Relaxed structures: TaSbO5

Biaxial strain was applied to TaSbO5 in the (001) plane. Positive strain is tensile. Indices refer to the conventional cell of the ordered crystal (Pm). The atoms and the rest of the lattice relaxed, so that the only stress is the imposed one.

TaSbO5 (Pm), -1.5% biaxial strain in the (001) plane, relaxed in PBEsol (VASP):
{"group": "Pm", "cell": {"a": 3.809, "b": 3.777, "c": 6.717, "beta": 102.99}, "sites": [["O", "1a", 0.0528, 0, 0.4966], ["O", "1a", 0.2917, 0, 0.1163], ["O", "1a", 0.7026, 0, 0.8782], ["O", "1b", 0.1564, 0.5, 0.7833], ["O", "1b", 0.775, 0.5, 0.2146], ["Sb", "1a", 0.1709, 0, 0.7948], ["Ta", "1a", 0.8507, 0, 0.2161]]}

TaSbO5 (Pm), -3% biaxial strain in the (001) plane, relaxed in PBEsol (VASP):
{"group": "Pm", "cell": {"a": 3.752, "b": 3.72, "c": 6.689, "beta": 102.05}, "sites": [["O", "1a", 0.1238, 0, 0.4909], ["O", "1a", 0.2857, 0, 0.1089], ["O", "1a", 0.705, 0, 0.882], ["O", "1b", 0.1051, 0.5, 0.7715], ["O", "1b", 0.7514, 0.5, 0.2395], ["Sb", "1a", 0.1771, 0, 0.7876], ["Ta", "1a", 0.8519, 0, 0.2196]]}

TaSbO5 (Pm), -4.5% biaxial strain in the (001) plane, relaxed in PBEsol (VASP):
{"group": "Pm", "cell": {"a": 3.693, "b": 3.662, "c": 6.687, "beta": 102.5}, "sites": [["O", "1a", 0.1821, 0, 0.4888], ["O", "1a", 0.2851, 0, 0.1052], ["O", "1a", 0.703, 0, 0.8882], ["O", "1b", 0.0523, 0.5, 0.7526], ["O", "1b", 0.7466, 0.5, 0.2595], ["Sb", "1a", 0.1731, 0, 0.781], ["Ta", "1a", 0.8577, 0, 0.2245]]}

TaSbO5 (Pm), -4.5% biaxial strain in the (001) plane, other dimensions held, relaxed in PBEsol (VASP):
{"group": "Pm", "cell": {"a": 3.692, "b": 3.662, "c": 6.727, "beta": 104.49}, "sites": [["O", "1a", 0.1927, 0, 0.4938], ["O", "1a", 0.2909, 0, 0.1065], ["O", "1a", 0.6973, 0, 0.8898], ["O", "1b", 0.0308, 0.5, 0.7472], ["O", "1b", 0.7586, 0.5, 0.2575], ["Sb", "1a", 0.1608, 0, 0.7806], ["Ta", "1a", 0.8689, 0, 0.2245]]}
